Crystal record: SnMoO4F2 (Pmmm)

SnMoO4F2 was derived from ZrWO4F2 (Pmmm; itself made from TaO2F by substitution) by replacing W by Mo, then replacing Zr by Sn.

We optimised the atoms and lattice with plane-wave PBE in VASP, keeping the symmetry. For comparison we relaxed it with the machine-learned potential PET-OMAD-S.

Computing times, on virtual CPUs of a shared server
Method | k-points | One run
PBE (VASP) | 10×9×5 | 3.1 min on 4 CPUs
PET-OMAD-S | n/a | under 1 s on 1 CPU
One run is the wall time to compute the 8-atom cell from scratch, at fixed geometry with those k-points, plus any analysis of its bands, orbitals and charges, which differs between methods.

A machine-learned potential finds that this structure, once disturbed, distorts and gains at least 49 meV per atom. The density of states is a broadened average over interpolated bands, and can be 20% or more from the value at the Fermi level itself. The k-mesh alone can make changes of about 3% in the density of states, so its trend here is hardly resolved.

The crystal is orthorhombic (Pmmm). Its primitive cell in fractional coordinates:
a, b, c = 3.842, 4.141, 7.846 Å; α, β, γ = 90°, 90°, 90°
O 0.5 0 0
O 0 0 0.231
O 0.5 0 0.5
O 0 0 0.769
F 0 0.5 0
F 0 0.5 0.5
Sn 0 0 0.5
Mo 0 0 0

At 0 K, PET-OMAD-S finds it unstable, with imaginary vibration at the zone centre (down to 186i cm⁻¹).

Property | PBE | PET-OMAD-S
Formation energy (eV/atom) | −1.842 | n/a
Volume per atom (Å³) | 15.60 | 15.14
Bulk modulus (GPa) | n/a | 144
Density of states at E_F (states/eV per atom) | 0.24 | n/a

It has no band gap in PBE, and the states at the Fermi level are mainly O p and Mo d.